Relaxed structures: GeSb2S4

In GeSb2S4, one Sb atom in 8 (site 1 of 2) was replaced by Mg, Si or Sn. All runs used one cell of 28 atoms, in which the atoms and the lattice relaxed.

Mg substituting for Sb (site 1 of 2) in GeSb2S4 (R3m), 1 in 8, relaxed in rVV10 (our DFT code):
{"group": "R3m", "cell": {"a": 7.773, "c": 38.294}, "sites": [["Ge", "3a", 0, 0, 0.4347], ["Ge", "9b", 0.1682, 0.3363, 0.7664], ["Mg", "3a", 0, 0, 0.5762], ["S", "3a", 0, 0, 0.1312], ["S", "3a", 0, 0, 0.2861], ["S", "3a", 0, 0, 0.7066], ["S", "3a", 0, 0, 0.8635], ["S", "9b", 0.0042, 0.5021, 0.1319], ["S", "9b", 0.0063, 0.5032, 0.7087], ["S", "9b", 0.0213, 0.5107, 0.2875], ["S", "9b", 0.1716, 0.3431, 0.203], ["Sb", "3a", 0, 0, 0.0064], ["Sb", "9b", 0.1681, 0.3362, 0.9022], ["Sb", "9b", 0.1696, 0.3392, 0.3321]]}

Mg substituting for Sb (site 1 of 2) in GeSb2S4 (R3m), 1 in 8, relaxed in LDA (CP2K):
{"group": "R3m", "cell": {"a": 7.533, "c": 36.329}, "sites": [["Ge", "3a", 0, 0, 0.0663], ["Ge", "9b", 0.0034, 0.5017, 0.0683], ["Mg", "3a", 0, 0, 0.926], ["S", "3a", 0, 0, 0.2135], ["S", "3a", 0, 0, 0.369], ["S", "3a", 0, 0, 0.6394], ["S", "3a", 0, 0, 0.7887], ["S", "9b", 0.0076, 0.5038, 0.6339], ["S", "9b", 0.1683, 0.3365, 0.7014], ["S", "9b", 0.1688, 0.3376, 0.1209], ["S", "9b", 0.1742, 0.3484, 0.5459], ["Sb", "3a", 0, 0, 0.4943], ["Sb", "9b", 0.0023, 0.5011, 0.9315], ["Sb", "9b", 0.0037, 0.5019, 0.499]]}

Si substituting for Sb (site 1 of 2) in GeSb2S4 (R3m), 1 in 8, relaxed in rVV10 (our DFT code):
{"group": "R3m", "cell": {"a": 7.763, "c": 38.551}, "sites": [["Ge", "3a", 0, 0, 0.9332], ["Ge", "9b", 0.1672, 0.3343, 0.2683], ["S", "3a", 0, 0, 0.211], ["S", "3a", 0, 0, 0.3679], ["S", "3a", 0, 0, 0.6344], ["S", "3a", 0, 0, 0.7902], ["S", "9b", 0.1687, 0.3373, 0.965], ["S", "9b", 0.1689, 0.3378, 0.5409], ["S", "9b", 0.1691, 0.3383, 0.1187], ["S", "9b", 0.1833, 0.3666, 0.7008], ["Sb", "3a", 0, 0, 0.4911], ["Sb", "9b", 0.0022, 0.5011, 0.0719], ["Sb", "9b", 0.0048, 0.5024, 0.5045], ["Si", "3a", 0, 0, 0.0619]]}

Si substituting for Sb (site 1 of 2) in GeSb2S4 (R3m), 1 in 8, relaxed in LDA (CP2K):
{"group": "R3m", "cell": {"a": 7.506, "c": 36.355}, "sites": [["Ge", "3a", 0, 0, 0.4306], ["Ge", "9b", 0.1668, 0.3335, 0.766], ["S", "3a", 0, 0, 0.1331], ["S", "3a", 0, 0, 0.2898], ["S", "3a", 0, 0, 0.7145], ["S", "3a", 0, 0, 0.8641], ["S", "9b", 0.0015, 0.5007, 0.7116], ["S", "9b", 0.0087, 0.5043, 0.2854], ["S", "9b", 0.1675, 0.3351, 0.4645], ["S", "9b", 0.185, 0.3701, 0.1993], ["Sb", "3a", 0, 0, 0.995], ["Sb", "9b", 0.0011, 0.5006, 0.0046], ["Sb", "9b", 0.0018, 0.5009, 0.5712], ["Si", "3a", 0, 0, 0.5653]]}
